Relaxed structures: ReB2

The amount of P in ReB2 was varied, by putting it in place of one B atom in cells of 24 and 6 atoms. In each cell the atoms and the lattice relaxed.

ReB2 (P63/mmc), relaxed in AM05 (Quantum ESPRESSO):
{"group": "P6_3/mmc", "cell": {"a": 2.884, "c": 7.438}, "sites": [["B", "4f", "1/3", "2/3", 0.5482], ["Re", "2c", "1/3", "2/3", 0.25]]}

P substituting for B in ReB2 (P63/mmc), 6.25% P, relaxed in r2SCAN (VASP):
{"group": "P3m1", "cell": {"a": 5.885, "c": 7.51}, "sites": [["B", "1a", 0, 0, 0.0486], ["B", "1b", "1/3", "2/3", 0.5489], ["B", "1b", "1/3", "2/3", 0.9515], ["B", "3d", 0.002, 0.501, 0.4512], ["B", "3d", 0.0021, 0.501, 0.0469], ["B", "3d", 0.3348, 0.1674, 0.9503], ["B", "3d", 0.3548, 0.1774, 0.5547], ["P", "1a", 0, 0, 0.4465], ["Re", "1a", 0, 0, 0.7538], ["Re", "1b", "1/3", "2/3", 0.249], ["Re", "3d", 0.0013, 0.5007, 0.7514], ["Re", "3d", 0.3438, 0.1719, 0.246]]}

P substituting for B in ReB2 (P63/mmc), 6.25% P, relaxed in PBEsol (GPAW):
{"group": "P3m1", "cell": {"a": 5.853, "c": 7.493}, "sites": [["B", "1a", 0, 0, 0.0489], ["B", "1b", "1/3", "2/3", 0.5491], ["B", "1b", "1/3", "2/3", 0.9513], ["B", "3d", 0.0021, 0.5011, 0.0469], ["B", "3d", 0.0022, 0.5011, 0.451], ["B", "3d", 0.3347, 0.1674, 0.9503], ["B", "3d", 0.3557, 0.1778, 0.5551], ["P", "1a", 0, 0, 0.4465], ["Re", "1a", 0, 0, 0.754], ["Re", "1b", "1/3", "2/3", 0.249], ["Re", "3d", 0.0014, 0.5007, 0.7515], ["Re", "3d", 0.3441, 0.172, 0.2457]]}

P substituting for B in ReB2 (P63/mmc), 6.25% P, relaxed in AM05 (Quantum ESPRESSO):
{"group": "P3m1", "cell": {"a": 5.838, "c": 7.48}, "sites": [["B", "1a", 0, 0, 0.049], ["B", "1b", "1/3", "2/3", 0.5492], ["B", "1b", "1/3", "2/3", 0.9513], ["B", "3d", 0.0021, 0.5011, 0.047], ["B", "3d", 0.0023, 0.5012, 0.4508], ["B", "3d", 0.3348, 0.1674, 0.9502], ["B", "3d", 0.3556, 0.1778, 0.5552], ["P", "1a", 0, 0, 0.4465], ["Re", "1a", 0, 0, 0.7538], ["Re", "1b", "1/3", "2/3", 0.249], ["Re", "3d", 0.0014, 0.5007, 0.7514], ["Re", "3d", 0.3439, 0.172, 0.2458]]}

P substituting for B in ReB2 (P63/mmc), 25% P, relaxed in r2SCAN (VASP):
6
Lattice="3.0234 0 0 -1.5117 2.6183 0 0 0 7.7621" pbc="T T T"
B 1.512 0.873 0.323
Re 0 1.746 1.797
P 1.512 0.873 3.464
B 0 1.746 4.447
Re 1.512 0.873 5.892
B 0 1.746 7.363

P substituting for B in ReB2 (P63/mmc), 25% P, relaxed in PBEsol (GPAW):
6
Lattice="3.0013 0 0 -1.5007 2.5992 0 0 0 7.7763" pbc="T T T"
B 1.501 0.866 0.317
Re 0 1.733 1.783
P 1.501 0.866 3.465
B 0 1.733 4.485
Re 1.501 0.866 5.904
B 0 1.733 7.375

P substituting for B in ReB2 (P63/mmc), 25% P, relaxed in AM05 (Quantum ESPRESSO):
6
Lattice="2.9924 0 0 -1.4962 2.5915 0 0 0 7.7608" pbc="T T T"
B 1.496 0.864 0.317
Re 0 1.728 1.783
P 1.496 0.864 3.458
B 0 1.728 4.474
Re 1.496 0.864 5.89
B 0 1.728 7.36
